Relaxed structures: Ti2S3

In Ti2S3, one Ti atom in 12 (site 2 of 3) was replaced by Co, Ru or Sn. All runs used one cell of 30 atoms, in which the atoms and the lattice relaxed.

Ti2S3 (R-3), relaxed in r2SCAN+rVV10:
{"group": "R-3", "cell": {"a": 5.921, "c": 17.245}, "sites": [["S", "18f", 0.0009, 0.6697, 0.4158], ["Ti", "3a", 0, 0, 0], ["Ti", "3b", 0, 0, 0.5], ["Ti", "6c", 0, 0, 0.1662]]}

Ti2S3 (R-3), relaxed in HSE12s:
{"group": "R-3", "cell": {"a": 5.909, "c": 17.184}, "sites": [["S", "18f", 0.0013, 0.6702, 0.4164], ["Ti", "3a", 0, 0, 0], ["Ti", "3b", 0, 0, 0.5], ["Ti", "6c", 0, 0, 0.1643]]}

Co substituting for Ti (site 2 of 3) in Ti2S3 (R-3), 1 in 12, spin-polarized, relaxed in r2SCAN:
{"group": "P-3", "cell": {"a": 5.958, "c": 17.281}, "sites": [["Co", "1b", 0, 0, 0.5], ["S", "6g", 0.0012, 0.6655, 0.7498], ["S", "6g", 0.0029, 0.335, 0.9169], ["S", "6g", 0.0041, 0.6681, 0.4178], ["Ti", "1a", 0, 0, 0], ["Ti", "2c", 0, 0, 0.1665], ["Ti", "2d", "1/3", "2/3", 0.1673], ["Ti", "2d", "1/3", "2/3", 0.3362], ["Ti", "2d", "1/3", "2/3", 0.4992], ["Ti", "2d", "1/3", "2/3", 0.8328]]}

Co substituting for Ti (site 2 of 3) in Ti2S3 (R-3), 1 in 12, spin-polarized, relaxed in PBEsol:
{"group": "P-3", "cell": {"a": 5.821, "c": 17.152}, "sites": [["Co", "1b", 0, 0, 0.5], ["S", "6g", 0.001, 0.3269, 0.5825], ["S", "6g", 0.0017, 0.3378, 0.918], ["S", "6g", 0.0049, 0.6695, 0.7471], ["Ti", "1a", 0, 0, 0], ["Ti", "2c", 0, 0, 0.1675], ["Ti", "2d", "1/3", "2/3", 0.1684], ["Ti", "2d", "1/3", "2/3", 0.3366], ["Ti", "2d", "1/3", "2/3", 0.4996], ["Ti", "2d", "1/3", "2/3", 0.8323]]}

Co substituting for Ti (site 2 of 3) in Ti2S3 (R-3), 1 in 12, spin-polarized, relaxed in r2SCAN+rVV10:
{"group": "P-3", "cell": {"a": 5.928, "c": 17.204}, "sites": [["Co", "1b", 0, 0, 0.5], ["S", "6g", 0.0026, 0.6684, 0.4174], ["S", "6g", 0.0027, 0.6672, 0.7491], ["S", "6g", 0.0028, 0.3364, 0.9174], ["Ti", "1a", 0, 0, 0], ["Ti", "2c", 0, 0, 0.1666], ["Ti", "2d", "1/3", "2/3", 0.1675], ["Ti", "2d", "1/3", "2/3", 0.336], ["Ti", "2d", "1/3", "2/3", 0.4996], ["Ti", "2d", "1/3", "2/3", 0.8327]]}

Co substituting for Ti (site 2 of 3) in Ti2S3 (R-3), 1 in 12, spin-polarized, relaxed in HSE06:
{"group": "P-3", "cell": {"a": 6.056, "c": 17.257}, "sites": [["Co", "1b", 0, 0, 0.5], ["S", "6g", 0.0018, 0.3304, 0.9152], ["S", "6g", 0.0038, 0.3395, 0.2493], ["S", "6g", 0.0079, 0.6632, 0.4188], ["Ti", "1a", 0, 0, 0], ["Ti", "2c", 0, 0, 0.1676], ["Ti", "2d", "1/3", "2/3", 0.1676], ["Ti", "2d", "1/3", "2/3", 0.3361], ["Ti", "2d", "1/3", "2/3", 0.4972], ["Ti", "2d", "1/3", "2/3", 0.8327]]}

Co substituting for Ti (site 2 of 3) in Ti2S3 (R-3), 1 in 12, spin-polarized, relaxed in HSE12s:
{"group": "P-3", "cell": {"a": 6.11, "c": 17.398}, "sites": [["Co", "1b", 0, 0, 0.5], ["S", "6g", 0.0044, 0.3284, 0.9143], ["S", "6g", 0.0052, 0.3429, 0.2479], ["S", "6g", 0.0105, 0.6584, 0.4204], ["Ti", "1a", 0, 0, 0], ["Ti", "2c", 0, 0, 0.1698], ["Ti", "2d", "1/3", "2/3", 0.1642], ["Ti", "2d", "1/3", "2/3", 0.3334], ["Ti", "2d", "1/3", "2/3", 0.4999], ["Ti", "2d", "1/3", "2/3", 0.8332]]}

Ru substituting for Ti (site 2 of 3) in Ti2S3 (R-3), 1 in 12, relaxed in r2SCAN:
30
Lattice="2.9566 5.1604 0.002 2.9605 -5.1626 0.0045 -0.0193 0.0043 -17.2857" pbc="T T T"
Ti 5.89 -0.005 -17.268
S 3.907 -3.44 -15.828
S 0.972 -1.717 -15.836
S 3.913 -0.016 -15.826
Ti 2.933 -1.729 -14.382
Ti 2.931 1.73 -14.369
Ti 2.932 5.149 -14.383
S 1.958 -3.431 -12.937
S 4.884 -1.727 -12.927
S 1.958 -0.018 -12.929
Ti 2.936 1.713 -11.516
S 3.875 -3.398 -10.081
S 3.877 3.454 -10.068
S 3.957 0.047 -10.005
Ti 2.771 -1.585 -8.626
Ru 0.137 0.04 -8.628
Ti 2.771 1.664 -8.626
S 1.981 -3.418 -7.259
S 4.899 -1.659 -7.274
S 1.942 0.057 -7.093
Ti 2.96 -1.734 -5.736
S 3.926 0.006 -4.323
S 0.997 1.716 -4.328
S 3.924 3.416 -4.327
Ti 2.952 -1.727 -2.887
Ti 2.957 1.71 -2.875
Ti 2.951 5.152 -2.876
S 1.972 0.005 -1.428
S 4.915 1.705 -1.424
S 1.979 3.426 -1.429

Ru substituting for Ti (site 2 of 3) in Ti2S3 (R-3), 1 in 12, relaxed in PBEsol:
30
Lattice="2.9006 5.0494 0.0028 2.901 -5.0496 0.0029 -0.017 0.0001 -17.1971" pbc="T T T"
Ti 5.776 -0.01 -17.18
S 3.845 -3.357 -15.774
S 3.82 -0.016 -15.77
S 3.858 3.343 -15.775
Ti 2.875 -1.696 -14.305
Ti 2.875 1.681 -14.295
Ti 2.879 5.035 -14.306
S 1.935 -3.368 -12.843
S 4.786 -1.677 -12.837
S 1.906 -0.037 -12.833
Ti 2.88 1.674 -11.446
S 3.773 -3.304 -10.065
S 3.893 0.026 -9.964
S 3.824 3.398 -10.049
Ti 2.717 -1.567 -8.569
Ru 0.145 0.052 -8.587
Ti 2.716 1.646 -8.594
S 4.826 -1.62 -7.211
S 4.812 1.683 -7.189
S 1.91 0.083 -7.033
Ti 2.903 -1.696 -5.72
S 3.863 0.016 -4.326
S 0.984 1.658 -4.334
S 3.833 3.347 -4.334
Ti 2.891 -1.691 -2.874
Ti 2.899 1.675 -2.864
Ti 2.897 5.037 -2.863
S 1.951 -0.003 -1.396
S 4.814 1.686 -1.393
S 1.926 3.336 -1.396

Ru substituting for Ti (site 2 of 3) in Ti2S3 (R-3), 1 in 12, relaxed in r2SCAN+rVV10:
30
Lattice="2.9434 5.1361 0.002 2.9469 -5.1381 0.004 -0.018 0.0034 -17.2097" pbc="T T T"
Ti 5.863 -0.005 -17.193
S 3.895 -3.418 -15.768
S 0.97 -1.717 -15.775
S 3.888 -0.015 -15.766
Ti 2.921 -1.722 -14.317
Ti 5.866 -0.014 -14.314
Ti 2.918 1.721 -14.305
S 1.957 -3.417 -12.869
S 4.86 -1.712 -12.86
S 1.944 -0.025 -12.861
Ti 2.924 1.704 -11.462
S 3.851 -3.379 -10.048
S 3.943 0.035 -9.971
S 3.871 3.444 -10.038
Ti 2.766 -1.584 -8.587
Ru 0.135 0.04 -8.591
Ti 2.767 1.661 -8.59
S 1.963 -3.41 -7.216
S 4.887 -1.654 -7.228
S 1.934 0.064 -7.055
Ti 2.945 -1.724 -5.715
S 3.912 0.012 -4.315
S 0.994 1.701 -4.319
S 3.898 3.402 -4.321
Ti 2.936 -1.719 -2.875
Ti 2.942 1.704 -2.864
Ti 2.937 5.128 -2.865
S 1.969 0.004 -1.413
S 4.889 1.705 -1.408
S 1.963 3.404 -1.413

Ru substituting for Ti (site 2 of 3) in Ti2S3 (R-3), 1 in 12, relaxed in HSE06:
30
Lattice="2.9364 5.1403 0.0019 2.9446 -5.145 0.0033 -0.0157 0.0025 -17.1931" pbc="T T T"
Ti 5.858 -0.009 -17.176
S 0.976 -1.72 -15.756
S 3.893 -3.422 -15.747
S 3.883 -0.018 -15.745
Ti 2.921 -1.727 -14.307
Ti 2.918 1.725 -14.259
Ti 2.917 5.125 -14.342
S 1.965 -3.425 -12.868
S 4.858 -1.715 -12.857
S 1.946 -0.028 -12.861
Ti 2.923 1.701 -11.472
S 3.85 -3.381 -10.028
S 3.939 0.033 -9.959
S 3.861 3.432 -10
Ru 0.116 0.037 -8.581
Ti 2.765 1.65 -8.613
Ti 2.767 -1.573 -8.547
S 1.97 -3.407 -7.227
S 4.871 -1.662 -7.242
S 1.932 0.071 -7.056
Ti 2.938 -1.728 -5.687
S 3.904 0.014 -4.3
S 0.99 1.698 -4.307
S 3.886 3.406 -4.304
Ti 2.938 -1.728 -2.906
Ti 2.934 1.704 -2.858
Ti 5.871 -0.008 -2.821
S 1.969 0.004 -1.419
S 4.878 1.704 -1.412
S 1.961 3.404 -1.417

Sn substituting for Ti (site 2 of 3) in Ti2S3 (R-3), 1 in 12, relaxed in r2SCAN:
{"group": "P-3", "cell": {"a": 6.098, "c": 17.179}, "sites": [["S", "6g", 0.0001, 0.6632, 0.7526], ["S", "6g", 0.0014, 0.3585, 0.5852], ["S", "6g", 0.0048, 0.3334, 0.9171], ["Sn", "1b", 0, 0, 0.5], ["Ti", "1a", 0, 0, 0], ["Ti", "2c", 0, 0, 0.1652], ["Ti", "2d", "1/3", "2/3", 0.1654], ["Ti", "2d", "1/3", "2/3", 0.3306], ["Ti", "2d", "1/3", "2/3", 0.496], ["Ti", "2d", "1/3", "2/3", 0.8347]]}

Sn substituting for Ti (site 2 of 3) in Ti2S3 (R-3), 1 in 12, relaxed in PBEsol:
{"group": "P-3", "cell": {"a": 5.974, "c": 17.109}, "sites": [["S", "6g", 0.0024, 0.6666, 0.7515], ["S", "6g", 0.0034, 0.3359, 0.9189], ["S", "6g", 0.0057, 0.3625, 0.5872], ["Sn", "1b", 0, 0, 0.5], ["Ti", "1a", 0, 0, 0], ["Ti", "2c", 0, 0, 0.1652], ["Ti", "2d", "1/3", "2/3", 0.1647], ["Ti", "2d", "1/3", "2/3", 0.3303], ["Ti", "2d", "1/3", "2/3", 0.497], ["Ti", "2d", "1/3", "2/3", 0.8349]]}

Sn substituting for Ti (site 2 of 3) in Ti2S3 (R-3), 1 in 12, relaxed in r2SCAN+rVV10:
{"group": "P-3", "cell": {"a": 6.067, "c": 17.101}, "sites": [["S", "6g", 0.0014, 0.6648, 0.7518], ["S", "6g", 0.003, 0.3573, 0.5857], ["S", "6g", 0.0043, 0.3345, 0.9177], ["Sn", "1b", 0, 0, 0.5], ["Ti", "1a", 0, 0, 0], ["Ti", "2c", 0, 0, 0.1655], ["Ti", "2d", "1/3", "2/3", 0.1654], ["Ti", "2d", "1/3", "2/3", 0.3308], ["Ti", "2d", "1/3", "2/3", 0.4963], ["Ti", "2d", "1/3", "2/3", 0.8346]]}

Sn substituting for Ti (site 2 of 3) in Ti2S3 (R-3), 1 in 12, relaxed in HSE06:
{"group": "P-3", "cell": {"a": 6.075, "c": 17.146}, "sites": [["S", "6g", 0.0004, 0.6638, 0.7533], ["S", "6g", 0.003, 0.3648, 0.5857], ["S", "6g", 0.0051, 0.3347, 0.9175], ["Sn", "1b", 0, 0, 0.5], ["Ti", "1a", 0, 0, 0], ["Ti", "2c", 0, 0, 0.1631], ["Ti", "2d", "1/3", "2/3", 0.1666], ["Ti", "2d", "1/3", "2/3", 0.3307], ["Ti", "2d", "1/3", "2/3", 0.4929], ["Ti", "2d", "1/3", "2/3", 0.835]]}
